Crystal record: ScCuOS (P4/nmm)

The starting structure is a calculated one from the Open Quantum Materials Database.

We optimised the atoms and lattice with plane-wave r2SCAN in VASP, keeping the symmetry. For comparison we relaxed it with the hybrid HSE06 (VASP), PBEsol (VASP) and the machine-learned potential PET-OMat-S.

Computing times, on virtual CPUs of a shared Intel Xeon server
Method | k-points | One run
r2SCAN (VASP) | 7×7×3 | 3.5 min on 1 CPU
PBEsol (VASP) | 7×7×3 | 51 s on 1 CPU
LAK (VASP) | 7×7×3 | 6.2 min on 1 CPU
SCAN+rVV10 (VASP) | 7×7×3 | 4 min on 2 CPUs
DD-RSH-CAM (VASP) | 4×4×2 | 8.5 min on 4 CPUs
HSE06 (VASP) | 4×4×2 | 5.1 min on 16 CPUs
PET-OMat-S | n/a | under 1 s on 1 CPU
One run is the wall time to compute the 8-atom cell from scratch, at fixed geometry with those k-points, plus any analysis of its bands, orbitals and charges, which differs between methods. One run of DD-RSH-CAM (VASP) leaves out the run for its permittivity. Semilocal runs correct the energies, forces and stresses of HSE06 (VASP) for a coarse k-mesh, and a single run's time leaves them out.

The formation energy's elemental references include the S8 molecule. The HSE06 k-mesh is coarse, which can put its gap about 0.05 eV off.

Property | Method and value
Band gap (eV) | r2SCAN gives 1.85, HSE06 gives 2.68, PBEsol gives 1.53
Formation energy (eV/atom) | r2SCAN gives −2.109, HSE06 gives −2.071, PBEsol gives −1.970
Volume per atom (Å³) | r2SCAN gives 13.63, HSE06 gives 13.70, PBEsol gives 13.22, PET-OMat-S gives 13.80
Mean static permittivity | PBEsol gives 40.0
Bulk modulus (GPa) | PBEsol gives 111, PET-OMat-S gives 97
Harmonic-mean electron mass (m_e) | PBEsol gives 0.411
Harmonic-mean hole mass (m_e) | r2SCAN gives 0.85, PBEsol gives 0.73
Mean electronic permittivity | PBEsol gives 8.88
Shear modulus (GPa) | PBEsol gives 35, PET-OMat-S gives 20
Debye temperature from elasticity (K) | PBEsol gives 380, PET-OMat-S gives 289

In r2SCAN the valence edge is mainly Cu d and S p.

At 0 K, r2SCAN finds it unstable, with imaginary vibration at the zone centre (down to 38i cm⁻¹), though PBEsol finds no imaginary vibration at the zone centre.

The crystal is tetragonal, P4/nmm (No. 129, origin choice 1), with a = 3.633 Å, c = 8.261 Å. Its sites are O 2b (0, 0, 1/2); S 2c (0, 1/2, 0.187); Sc 2c (1/2, 0, 0.375); Cu 2a (0, 0, 0). Sc has 4 O at 2.09 Å.